Cs2KCo3Se6 (C2/m)

Cs2KCo3Se6 was derived from KIrSe2 (R-3m) by replacing Ir by Co, then replacing 66.7% of the K by Cs in an ordered pattern.

How was it computed?
The geometry is from HSE06 (our DFT code, 420 eV cutoff) under symmetry constraints. Values from r2SCAN (our DFT code) and PBEsol+U (VASP; U = 5 eV on Co d) follow a separate relaxation.

Computing times, on virtual CPUs of a shared AMD EPYC server
Method | k-points | One run
HSE06 (our DFT code) | 5×5×3 | 76 s on 4 CPUs
r2SCAN (our DFT code) | 5×5×3 | 1.8 min on 1 CPU
PBEsol+U (VASP) | 5×5×3 | not given
mBJ (VASP) | 5×5×3 | not given
HLE17 (VASP) | 5×5×3 | not given
DD-RSH-CAM (VASP) | 3×3×2 | not given
One run is the wall time to compute the 12-atom cell from scratch, at fixed geometry with those k-points, plus any analysis of its bands, orbitals and charges, which differs between methods. One run of DD-RSH-CAM (VASP) leaves out the run for its permittivity.

The properties listed below are for a state with no moment on Co.

Where are the atoms?
The crystal is monoclinic, C2/m (No. 12), with a = 6.424 Å, b = 11.127 Å, c = 7.993 Å, β = 105.6°. Its sites are Cs 4g (0, 0.1668, 0); K 2b (0, 1/2, 0); Se 8j (0.279, 0.3362, 0.346), 4i (0.288, 0, 0.346); Co 4h (0, 0.3336, 1/2), 2c (0, 0, 1/2).

What does the calculation predict?
Band gap (eV): HSE06 gives 1.59, r2SCAN gives 1.03, PBEsol+U gives 0.82
Formation energy (eV/atom): HSE06 gives −0.637, r2SCAN gives −0.635
Volume per atom (Å³): HSE06 gives 22.93, r2SCAN gives 23.04, PBEsol+U gives 22.30
Harmonic-mean hole mass (m_e): PBEsol+U gives 0.44

In HSE06 the gap is indirect. HLE17 in the program VASP disagrees on the harmonic-mean hole mass, giving 0.78 m_e. The hybrid DD-RSH-CAM in the program VASP disagrees on the band gap, giving 2.01 eV.

What is known of its stability?
At 0 K, HSE06 finds no imaginary vibration at the zone centre, though the machine-learned potential PET-OMat-S finds it unstable, with imaginary vibration at the zone centre (down to 26i cm⁻¹). Its HSE06 energy of mixing from KCoSe2 and CsCoSe2 in the R-3m structure is +9 meV/atom.